Relaxed structures: PdTeSe

One point defect at a time was put into PdTeSe: Pd vacancy; Te-on-Pd antisite; Te vacancy. The perfect cell has 27 atoms. Its lattice was held, and the atoms relaxed.

PdTeSe (P3m1), relaxed in PBEsol (VASP):
{"group": "P3m1", "cell": {"a": 3.899, "c": 4.878}, "sites": [["Pd", "1c", "2/3", "1/3", 0.0109], ["Se", "1b", "1/3", "2/3", 0.2657], ["Te", "1a", 0, 0, 0.7234]]}

A neutral Pd vacancy in PdTeSe (P3m1), 27-atom cell, relaxed in PBEsol (VASP):
{"group": "R3m", "cell": {"a": 11.697, "c": 14.633}, "sites": [["Pd", "3a", 0, 0, 0.2253], ["Pd", "3a", 0, 0, 0.5565], ["Pd", "18c", 0.0001, 0.332, 0.5586], ["Se", "9b", 0.206, 0.4121, 0.6566], ["Se", "9b", 0.2204, 0.1102, 0.313], ["Se", "9b", 0.2215, 0.4431, 0.3066], ["Te", "9b", 0.1023, 0.5511, 0.4592], ["Te", "9b", 0.1102, 0.2203, 0.4586], ["Te", "9b", 0.1103, 0.5551, 0.7975]]}

A neutral Te-on-Pd antisite in PdTeSe (P3m1), 27-atom cell, relaxed in PBEsol (VASP):
{"group": "R3m", "cell": {"a": 11.697, "c": 14.633}, "sites": [["Pd", "3a", 0, 0, 0.2257], ["Pd", "3a", 0, 0, 0.5572], ["Pd", "18c", 0.0029, 0.3345, 0.2251], ["Se", "9b", 0.2096, 0.4192, 0.6525], ["Se", "9b", 0.2195, 0.1097, 0.3138], ["Se", "9b", 0.2222, 0.4443, 0.3089], ["Te", "3a", 0, 0, 0.9004], ["Te", "9b", 0.0949, 0.5475, 0.4572], ["Te", "9b", 0.1097, 0.2194, 0.4589], ["Te", "9b", 0.1104, 0.5552, 0.7974]]}

A neutral Te vacancy in PdTeSe (P3m1), 27-atom cell, relaxed in PBEsol (VASP):
{"group": "R3m", "cell": {"a": 11.697, "c": 14.633}, "sites": [["Pd", "9b", 0.2191, 0.1096, 0.3405], ["Pd", "9b", 0.2215, 0.443, 0.3376], ["Pd", "9b", 0.2221, 0.4443, 0.668], ["Se", "9b", 0.1086, 0.2171, 0.4199], ["Se", "9b", 0.1091, 0.5546, 0.4216], ["Se", "9b", 0.1095, 0.2191, 0.0864], ["Te", "3a", 0, 0, 0.5753], ["Te", "3a", 0, 0, 0.9064], ["Te", "18c", 0.0076, 0.3398, 0.9092]]}
